Monoclinic Ti5Nb2N7 from first principles

The starting structure is that of TiN (Fm-3m), with 2/7 of the Ti replaced by Nb in one ordered arrangement.

How was it computed?
Structure relaxed by PBE in a DFT program. Relaxed separately: the machine-learned potential PET-OMat-S.

Computing times, on virtual CPUs of a shared Intel Xeon (Granite Rapids) server
Method | k-points | One run
PBE | 11×11×4 | 3.2 min on 1 CPU
r2SCAN | 11×11×4 | 4.3 min on 1 CPU
PET-OMat-S | n/a | under 1 s on 1 CPU
One run is the wall time to compute the 14-atom cell from scratch, at fixed geometry with those k-points, plus any analysis of its bands, orbitals and charges, which differs between methods.

The density of states is a broadened average over interpolated bands, and can be 20% or more from the value at the Fermi level itself.

Where are the atoms?
The crystal is monoclinic (C2/m). Its primitive cell in extended XYZ format, in Å:
14
Lattice="-0.5013 5.0254 -1.5179 -0.5013 5.0254 1.5179 9.124 0.0001 0" pbc="T T T"
N 6.62 5.806 0
N 0.472 1.439 0
N 2.561 7.246 0
N 5.56 2.805 0
N 7.65 8.612 0
N 1.502 4.245 0
N 4.562 0 0
Ti 4.567 6.453 0
Ti 7.627 2.173 0
Ti 0.494 7.878 0
Ti 3.554 3.598 0
Ti -0.501 5.025 0
Nb 5.588 9.327 0
Nb 2.534 0.724 0

What is known of its stability?
At 0 K, PBE finds no imaginary vibration at the zone centre, though PET-OMat-S finds it unstable, with imaginary vibration in a supercell of 56 atoms (down to 124i cm⁻¹).

What does the calculation predict?
Property | PBE | PET-OMat-S
Formation energy (eV/atom) | −1.507 | −1.539
Volume per atom (Å³) | 9.94 | 10.03
Bulk modulus (GPa) | 285 | 275
Density of states within 0.4 eV of E_F (states/eV per atom) | 0.44 | n/a
Shear modulus (GPa) | 175 | 141
Highest phonon at Γ (cm⁻¹) | 589 | 596

It has no band gap in PBE, and the states at the Fermi level are mainly Ti d and Nb d.